Relaxed structures: BaGeCO

In BaGeCO, every Ge atom was replaced by Si, Ti or Sn. Each began in the structure of BaGeCO, and the atoms and the lattice relaxed within its symmetry.

BaGeCO (P3m1), unstable to distortion according to a learned potential, relaxed in PBEsol (GPAW):
{"group": "P3m1", "cell": {"a": 3.519, "c": 6.536}, "sites": [["Ba", "1a", 0, 0, 0.4965], ["C", "1a", 0, 0, 0.9426], ["Ge", "1c", "2/3", "1/3", 0.0076], ["O", "1c", "2/3", "1/3", 0.3033]]}

BaGeCO (P3m1), unstable to distortion according to a learned potential, relaxed in PW91 (VASP):
{"group": "P3m1", "cell": {"a": 3.558, "c": 6.589}, "sites": [["Ba", "1a", 0, 0, 0.4937], ["C", "1a", 0, 0, 0.9419], ["Ge", "1c", "2/3", "1/3", 0.0082], ["O", "1c", "2/3", "1/3", 0.3061]]}

BaSiCO (P3m1), unstable to distortion according to a learned potential, relaxed in PBEsol (GPAW):
{"group": "P3m1", "cell": {"a": 3.387, "c": 6.41}, "sites": [["Ba", "1a", 0, 0, 0.5034], ["C", "1a", 0, 0, 0.9508], ["O", "1c", "2/3", "1/3", 0.2842], ["Si", "1c", "2/3", "1/3", 0.0117]]}

BaSiCO (P3m1), unstable to distortion according to a learned potential, relaxed in PW91 (VASP):
{"group": "P3m1", "cell": {"a": 3.416, "c": 6.427}, "sites": [["Ba", "1a", 0, 0, 0.5008], ["C", "1a", 0, 0, 0.9511], ["O", "1c", "2/3", "1/3", 0.2857], ["Si", "1c", "2/3", "1/3", 0.0125]]}

BaTiCO (P3m1), unstable to distortion according to a learned potential, relaxed in PW91 (VASP):
{"group": "P3m1", "cell": {"a": 3.687, "c": 6.373}, "sites": [["Ba", "1a", 0, 0, 0.488], ["C", "1a", 0, 0, 0.9455], ["O", "1c", "2/3", "1/3", 0.3061], ["Ti", "1c", "2/3", "1/3", 0.0104]]}

BaSnCO (P3m1), unstable to distortion according to a learned potential, relaxed in PBEsol (GPAW):
{"group": "P3m1", "cell": {"a": 3.784, "c": 6.574}, "sites": [["Ba", "1a", 0, 0, 0.4862], ["C", "1a", 0, 0, 0.9342], ["O", "1c", "2/3", "1/3", 0.3259], ["Sn", "1c", "2/3", "1/3", 0.0037]]}

BaSnCO (P3m1), unstable to distortion according to a learned potential, relaxed in PW91 (VASP):
{"group": "P3m1", "cell": {"a": 3.831, "c": 6.649}, "sites": [["Ba", "1a", 0, 0, 0.4838], ["C", "1a", 0, 0, 0.932], ["O", "1c", "2/3", "1/3", 0.3297], ["Sn", "1c", "2/3", "1/3", 0.0046]]}

BaSnCO (P3m1), held on the lattice of BaGeCO, relaxed in PBEsol (GPAW):
{"group": "P3m1", "cell": {"a": 3.519, "c": 6.536}, "sites": [["Ba", "1a", 0, 0, 0.505], ["C", "1a", 0, 0, 0.9227], ["O", "1c", "2/3", "1/3", 0.3197], ["Sn", "1c", "2/3", "1/3", 0.0026]]}

BaSnCO (P3m1), held on the lattice of BaGeCO, relaxed in PW91 (VASP):
{"group": "P3m1", "cell": {"a": 3.558, "c": 6.589}, "sites": [["Ba", "1a", 0, 0, 0.5027], ["C", "1a", 0, 0, 0.9217], ["O", "1c", "2/3", "1/3", 0.3229], ["Sn", "1c", "2/3", "1/3", 0.0027]]}
